Relaxed structures: La4Bi3Te

The amount of Pb in La4Bi3Te was varied, by putting it in place of one Bi atom (site 2 of 2) in cells of 40 and 16 atoms. In each cell the atoms and the lattice relaxed.

La4Bi3Te (I4/mmm), relaxed in HSE03:
{"group": "I4/mmm", "cell": {"a": 6.591, "c": 13.19}, "sites": [["Bi", "2a", 0, 0, 0], ["Bi", "4d", 0, 0.5, 0.25], ["La", "4c", 0, 0.5, 0], ["La", "4e", 0, 0, 0.2485], ["Te", "2b", 0, 0, 0.5]]}

Pb substituting for Bi (site 2 of 2) in La4Bi3Te (I4/mmm), 6.67% Pb, relaxed in r2SCAN:
{"group": "I-4", "cell": {"a": 14.805, "c": 13.246}, "sites": [["Bi", "2a", 0, 0, 0], ["Bi", "2d", 0, 0.5, 0.75], ["Bi", "8g", 0.1001, 0.8005, 0.25], ["Bi", "8g", 0.1001, 0.2996, 0.5003], ["Bi", "8g", 0.1007, 0.8002, 0.7501], ["La", "4e", 0, 0, 0.2483], ["La", "4f", 0, 0.5, 0.0029], ["La", "8g", 0.0989, 0.3022, 0.2516], ["La", "8g", 0.0998, 0.3, 0.7483], ["La", "8g", 0.1, 0.7999, 0.4999], ["La", "8g", 0.1002, 0.7999, 0.0001], ["Pb", "2c", 0, 0.5, 0.25], ["Te", "2b", 0, 0, 0.5], ["Te", "8g", 0.1001, 0.2997, 0.9997]]}

Pb substituting for Bi (site 2 of 2) in La4Bi3Te (I4/mmm), 6.67% Pb, relaxed in PBEsol:
{"group": "I-4", "cell": {"a": 14.574, "c": 13.036}, "sites": [["Bi", "2a", 0, 0, 0], ["Bi", "2d", 0, 0.5, 0.75], ["Bi", "8g", 0.1, 0.8004, 0.25], ["Bi", "8g", 0.1001, 0.2997, 0.5003], ["Bi", "8g", 0.1008, 0.8001, 0.7501], ["La", "4e", 0, 0, 0.2495], ["La", "4f", 0, 0.5, 0.0018], ["La", "8g", 0.0992, 0.3015, 0.2505], ["La", "8g", 0.0998, 0.2998, 0.7496], ["La", "8g", 0.1001, 0.7999, 0.4998], ["La", "8g", 0.1002, 0.7999, 0.0002], ["Pb", "2c", 0, 0.5, 0.25], ["Te", "2b", 0, 0, 0.5], ["Te", "8g", 0.1, 0.2998, 0.9998]]}

Pb substituting for Bi (site 2 of 2) in La4Bi3Te (I4/mmm), 6.67% Pb, relaxed in HSE06:
{"group": "I-4", "cell": {"a": 14.735, "c": 13.183}, "sites": [["Bi", "2a", 0, 0, 0], ["Bi", "2d", 0, 0.5, 0.75], ["Bi", "8g", 0.1, 0.8005, 0.25], ["Bi", "8g", 0.1001, 0.2996, 0.5003], ["Bi", "8g", 0.1007, 0.8001, 0.7501], ["La", "4e", 0, 0, 0.2483], ["La", "4f", 0, 0.5, 0.0027], ["La", "8g", 0.0989, 0.3021, 0.2515], ["La", "8g", 0.0998, 0.3, 0.7483], ["La", "8g", 0.1001, 0.7999, 0.4999], ["La", "8g", 0.1003, 0.7999, 0.0001], ["Pb", "2c", 0, 0.5, 0.25], ["Te", "2b", 0, 0, 0.5], ["Te", "8g", 0.1001, 0.2997, 0.9996]]}

Pb substituting for Bi (site 2 of 2) in La4Bi3Te (I4/mmm), 16.7% Pb, relaxed in r2SCAN:
16
Lattice="-3.3123 3.3123 6.6177 3.3123 -3.3123 6.6177 6.6235 6.6235 0" pbc="T T T"
Te 3.317 3.317 0
Bi 6.618 6.618 0
La 0.003 0.032 3.288
Bi 3.312 0 3.309
Pb 0 3.312 3.309
La 3.28 3.309 3.33
Bi 6.624 3.311 3.309
Bi 3.311 6.624 3.309
La 0 3.312 6.584
Bi 3.318 3.318 6.618
La 6.624 3.311 6.618
La 3.311 6.624 6.618
Te 6.618 6.618 6.618
La 3.312 0 6.652
La 0.032 0.003 9.947
La 3.309 3.28 9.906

Pb substituting for Bi (site 2 of 2) in La4Bi3Te (I4/mmm), 16.7% Pb, relaxed in PBEsol:
16
Lattice="-3.2593 3.2593 6.5133 3.2593 -3.2593 6.5133 6.5178 6.5178 0" pbc="T T T"
Te 3.262 3.262 0
Bi 6.514 6.514 0
La 0.001 0.019 3.252
Bi 3.259 0 3.257
Pb 0 3.259 3.257
La 3.24 3.258 3.262
Bi 6.518 3.259 3.257
Bi 3.259 6.518 3.257
La 3.259 0 6.531
La 0 3.259 6.496
Bi 3.263 3.263 6.513
La 6.518 3.259 6.518
La 3.259 6.518 6.509
Te 6.515 6.515 6.513
La 0.019 0.001 9.775
La 3.258 3.24 9.765

Pb substituting for Bi (site 2 of 2) in La4Bi3Te (I4/mmm), 16.7% Pb, relaxed in HSE03:
16
Lattice="-3.2987 3.2987 6.5918 3.2987 -3.2987 6.5918 6.5984 6.5984 0" pbc="T T T"
Te 3.304 3.304 0
Bi 6.593 6.593 0
La 0.002 0.027 3.278
Bi 3.299 0 3.296
Pb 0 3.299 3.296
La 3.272 3.297 3.314
Bi 6.598 3.299 3.296
Bi 3.299 6.598 3.296
La 3.299 0 6.62
La 0 3.299 6.563
Bi 3.304 3.304 6.592
La 6.598 3.299 6.593
La 3.299 6.598 6.591
Te 6.593 6.593 6.592
La 0.027 0.002 9.905
La 3.297 3.272 9.87

Pb substituting for Bi (site 2 of 2) in La4Bi3Te (I4/mmm), 16.7% Pb, relaxed in HSE06:
16
Lattice="-3.2968 3.2968 6.5877 3.2968 -3.2968 6.5877 6.5949 6.5949 0" pbc="T T T"
Te 3.303 3.303 0
Bi 6.589 6.589 0
La 0.003 0.029 3.275
Bi 3.297 0 3.294
Pb 0 3.297 3.294
La 3.269 3.295 3.313
Bi 6.595 3.298 3.294
Bi 3.298 6.595 3.294
La 3.297 0 6.619
La 0 3.297 6.557
Bi 3.303 3.303 6.588
La 6.595 3.298 6.588
La 3.298 6.595 6.587
Te 6.59 6.59 6.588
La 0.029 0.003 9.901
La 3.295 3.269 9.862
